Relaxed structures: SnSiO4

One point defect at a time was put into SnSiO4: O vacancy (3-fold site); Si vacancy; Sn-on-Si antisite. The perfect cell has 24 atoms. Its lattice was held, and the atoms relaxed.

A neutral O vacancy (3-fold site) in SnSiO4 (P-421m), 24-atom cell, relaxed in LDA (VASP):
23
Lattice="-4.4359 4.4359 0 -4.4359 -4.4359 0 4.4359 0 5.9132" pbc="T T T"
Sn -2.314 -0.096 0.837
Sn -6.562 0.092 0.795
O -3.707 -1.489 0.871
O -5.158 1.496 0.946
O -3.546 3.108 0.863
O -0.876 1.342 0.954
Si -4.434 -2.216 2.243
Si -4.296 2.357 2.214
O -3.031 -3.495 2.434
O -1.289 -0.946 2.415
O -5.713 -0.813 2.434
O -3.164 0.929 2.415
O 0.899 -1.319 3.527
O -0.879 1.339 3.514
O -3.493 -1.275 3.552
Si 2.067 -0.151 3.664
Si -2.18 0.038 3.69
Sn -0.369 -2.587 4.877
O -1.325 -0.736 5.021
O 1.399 0.788 5.018
O -2.954 0.893 5.021
O -1.43 3.617 5.018
Sn 0.032 2.25 5.094

A neutral Si vacancy in SnSiO4 (P-421m), 24-atom cell, spin-polarized, relaxed in LDA (VASP):
23
Lattice="-4.4359 4.4359 0 -4.4359 -4.4359 0 4.4359 0 5.9132" pbc="T T T"
O -3.725 -1.49 0.764
Sn -2.348 -0.111 0.774
O -5.21 1.46 0.82
Sn -6.62 0.051 0.903
O -3.589 3.083 1.041
O -0.891 1.344 1.091
Si -4.416 -2.181 2.235
Si -4.45 2.223 2.23
O -3.223 -3.415 2.321
O -5.651 -0.989 2.321
O -1.328 -0.9 2.419
O -3.136 0.908 2.42
O -1.045 -3.246 3.165
O -3.499 -1.263 3.466
O -0.899 1.336 3.617
O 0.634 -1.566 3.675
Si -2.181 0.054 3.694
O -1.429 -0.828 5.032
O -3.063 0.806 5.032
Sn -0.493 -2.695 5.06
Sn 0.083 2.319 5.116
O 3.413 -0.493 5.248
O 1.708 1.214 5.248

A neutral Sn-on-Si antisite in SnSiO4 (P-421m), 24-atom cell, relaxed in LDA (VASP):
24
Lattice="-4.4359 4.4359 0 -4.4359 -4.4359 0 4.4359 0 5.9132" pbc="T T T"
Sn -6.654 0 0.72
O -3.618 -1.4 0.875
Sn -2.218 0 0.881
O -5.249 1.405 0.938
O -0.817 1.4 0.875
O -3.623 3.031 0.938
O -3.202 -3.452 2.188
Si -4.436 -2.218 2.232
O -5.669 -0.984 2.188
Si -4.436 2.218 2.263
O -1.312 -0.906 2.405
O -3.124 0.906 2.405
O -0.833 -3.051 3.529
O 0.833 -1.385 3.529
O -3.541 -1.323 3.54
O -0.895 1.323 3.54
Si -2.218 0 3.63
Sn 2.218 0 3.626
O -1.41 -0.808 4.977
O -3.026 0.808 4.977
Sn 0 -2.218 5.148
Sn 0 2.218 5.143
O 1.364 0.854 5.206
O -1.364 3.582 5.206
